Cs2NaAsBr5Cl (I4mm)

This crystal was derived from Cs2NaAsBr6 (Fm-3m) by replacing 16.7% of the Br by Cl in an ordered pattern.

Structure relaxed by HSE06 in our DFT code. Also run on that structure: r2SCAN+D3(BJ) (GPAW). Relaxed separately: r2SCAN (our DFT code) and the machine-learned potential MACE-MPA-0.

Computing times, on virtual CPUs of a shared AMD EPYC server
Method | k-points | One run
HSE06 (our DFT code) | 4×4×4 | 98 s on 2 CPUs
r2SCAN (our DFT code) | 4×4×4 | 42 s on 1 CPU
r2SCAN+D3(BJ) (GPAW) | 4×4×4 | not given
r2SCAN-L (VASP) | 4×4×4 | not given
MACE-MPA-0 | n/a | 1.1 s on 1 CPU
One run is the wall time to compute the 10-atom cell from scratch, at fixed geometry with those k-points, plus any analysis of its bands, orbitals and charges, which differs between methods.

The formation energy's elemental references include the Br2 molecule.

The crystal is tetragonal (I4mm). Its primitive cell in POSCAR format:
Cs2NaAsBr5Cl
1.0
0 5.5976 5.5976
5.4573 0 5.5976
5.4573 5.5976 0
Na As Cl Br Cs
1 1 1 5 2
Direct
0.9858 0.0142 0.0142
0.5027 0.4973 0.4973
0.7331 0.2669 0.2669
0.2622 0.7378 0.7378
0.267 0.733 0.2599
0.7401 0.2599 0.733
0.267 0.2599 0.733
0.7401 0.733 0.2599
0.251 0.249 0.249
0.751 0.749 0.749

Na has 5 Br at 2.96 to 3.02 and 1 Cl at 2.76 Å; As has 5 Br at 2.63 to 2.65 and 1 Cl at 2.51 Å.

At 0 K, HSE06 finds a vibration that is very soft or unstable, though r2SCAN finds no imaginary vibration at the zone centre.

Band gap (eV): HSE06 gives 3.30, r2SCAN gives 2.81, r2SCAN+D3(BJ) gives 2.83
Formation energy (eV/atom): HSE06 gives −1.397, r2SCAN gives −1.544, MACE-MPA-0 gives −1.425
Volume per atom (Å³): HSE06 gives 34.20, r2SCAN gives 33.48, MACE-MPA-0 gives 35.05
Harmonic-mean electron mass (m_e): r2SCAN gives 0.452

In HSE06 the gap is indirect.